Crystal record: CaNi3Al2 (P6/mmm)

The starting structure is a calculated one from the Alexandria database (agm002195043).

Our DFT code relaxed the cell in r2SCAN, with our DFT code's soft PAW datasets, plane waves to 500 eV, Gaussian smearing of 0.1 eV. A copy was also relaxed with PBEsol (our DFT code).

Computing times, on virtual CPUs of a shared AMD EPYC server
Method | k-points | One run
r2SCAN (our DFT code) | 9×9×11 | 46 s on 1 CPU
r2SCAN (VASP) | 9×9×11 | not given
PBEsol (our DFT code) | 9×9×11 | 35 s on 1 CPU
revTPSS (VASP) | 9×9×11 | not given
TASK (VASP) | 9×9×11 | not given
HSE06 (our DFT code) | 7×7×9 | 2 min on 4 CPUs
PBEsol+DMFT (w2dynamics) | 14×12×12 | not given
One run is the wall time to compute the 6-atom cell from scratch, at fixed geometry with those k-points, plus any analysis of its bands, orbitals and charges, which differs between methods. DMFT's k-points and times are for primitive cells, which can have fewer atoms, and one run covers its bands and all the iterations of its loop.

The properties listed below are for a state with no moment on Ni. The plasma energy is the unscreened one, from the bands' slopes on the Fermi surface, which was sampled on a fine grid of its own, and not on the k-mesh. It is not the plasmon's energy, which is shifted by transitions between bands. Among metals that have been measured, Drude fits to optical data mostly come within 10% of such values for simple and noble metals. They are up to about 40% lower for transition metals and their compounds, and lower still for strongly correlated ones. The mean over directions is a root mean square, and can be far from the value in any one direction: here the values in the basal plane and along c differ by a factor of up to 2.9. The product ρλ of resistivity and mean free path follows from the Fermi surface alone, which was sampled on a fine grid of its own, and not on the k-mesh. It assumes one mean free path λ for all electrons, and gives neither ρ nor λ by itself. The smaller it is, the less resistivity a thin film's or wire's surfaces add. As a guide to real films it is rough: among metals that have been measured, fits to resistivity against thickness match it for some, and are larger for most, at times tenfold. The mean over directions is a harmonic one, and can be far from the value in any one direction: here the values in the basal plane and along c differ by a factor of up to 5.6.

The crystal is hexagonal (P6/mmm). Its primitive cell in JSON:
{"lattice_angstrom": [[5.2492, 0.0, 0.0], [-2.6246, 4.5459, 0.0], [0.0, 0.0, 3.7427]], "species": ["Al", "Al", "Ca", "Ni", "Ni", "Ni"], "fractional": [[0.3333, 0.6667, 0.0], [0.6667, 0.3333, 0.0], [0.0, 0.0, 0.0], [0.5, 0.0, 0.5], [0.5, 0.5, 0.5], [0.0, 0.5, 0.5]]}

At 0 K, PBEsol finds an imaginary vibration in a supercell of 96 atoms, which may only come from too few k-points.

Property | r2SCAN | PBEsol
Formation energy (eV/atom) | −0.473 | −0.479
Volume per atom (Å³) | 14.88 | 14.71
Drude plasma energy (mean over directions), in eV | 4.99 | 4.85
Resistivity times mean free path, ρλ (mean over directions), in 10⁻¹⁶ Ω m² | 14.6 | 14.5

It has no band gap in r2SCAN. It has none in HSE06 either. Dynamical mean-field theory (PBEsol+DMFT in w2dynamics; U = 8.5 eV and J = 0.93 eV on Ni d) describes the paramagnet at 600 K. Such results depend on U and J. The paramagnet is a Fermi liquid. It has a mass enhancement of 1.2 and no large unscreened d moment.